Relaxed structures: BaSe

A uniaxial stress strained BaSe along [110]. Positive strain is tensile. The atoms and the rest of the lattice relaxed, so that the only stress is the imposed one.

BaSe (Fm-3m), relaxed in vdW-DF-C09 (SIESTA):
{"group": "Fm-3m", "cell": {"a": 6.566}, "sites": [["Ba", "4a", 0, 0, 0], ["Se", "4b", 0, 0, 0.5]]}

BaSe (Fm-3m), -0.5% uniaxial strain along [110], relaxed in PBEsol (Quantum ESPRESSO):
{"group": "Immm", "cell": {"a": 4.614, "b": 4.65, "c": 6.56}, "sites": [["Ba", "2a", 0, 0, 0], ["Se", "2c", 0, 0, 0.5]]}

BaSe (Fm-3m), -0.5% uniaxial strain along [110], relaxed in vdW-DF-C09 (SIESTA):
{"group": "Immm", "cell": {"a": 4.62, "b": 4.656, "c": 6.568}, "sites": [["Ba", "2a", 0, 0, 0], ["Se", "2c", 0, 0, 0.5]]}

BaSe (Fm-3m), -1% uniaxial strain along [110], relaxed in PBEsol (Quantum ESPRESSO):
{"group": "Immm", "cell": {"a": 4.591, "b": 4.663, "c": 6.562}, "sites": [["Ba", "2a", 0, 0, 0], ["Se", "2c", 0, 0, 0.5]]}

BaSe (Fm-3m), -1% uniaxial strain along [110], relaxed in vdW-DF-C09 (SIESTA):
{"group": "Immm", "cell": {"a": 4.597, "b": 4.67, "c": 6.569}, "sites": [["Ba", "2a", 0, 0, 0], ["Se", "2c", 0, 0, 0.5]]}

BaSe (Fm-3m), -1.5% uniaxial strain along [110], relaxed in PBEsol (Quantum ESPRESSO):
{"group": "Immm", "cell": {"a": 4.568, "b": 4.675, "c": 6.564}, "sites": [["Ba", "2a", 0, 0, 0], ["Se", "2c", 0, 0, 0.5]]}

BaSe (Fm-3m), -1.5% uniaxial strain along [110], relaxed in vdW-DF-C09 (SIESTA):
{"group": "Immm", "cell": {"a": 4.573, "b": 4.683, "c": 6.571}, "sites": [["Ba", "2a", 0, 0, 0], ["Se", "2c", 0, 0, 0.5]]}

BaSe (Fm-3m), -1.5% uniaxial strain along [110], other dimensions held, relaxed in PBEsol (Quantum ESPRESSO):
{"group": "Immm", "cell": {"a": 4.568, "b": 4.637, "c": 6.558}, "sites": [["Ba", "2a", 0, 0, 0], ["Se", "2c", 0, 0, 0.5]]}

BaSe (Fm-3m), -1.5% uniaxial strain along [110], other dimensions held, relaxed in vdW-DF-C09 (SIESTA):
{"group": "Immm", "cell": {"a": 4.573, "b": 4.643, "c": 6.566}, "sites": [["Ba", "2a", 0, 0, 0], ["Se", "2c", 0, 0, 0.5]]}
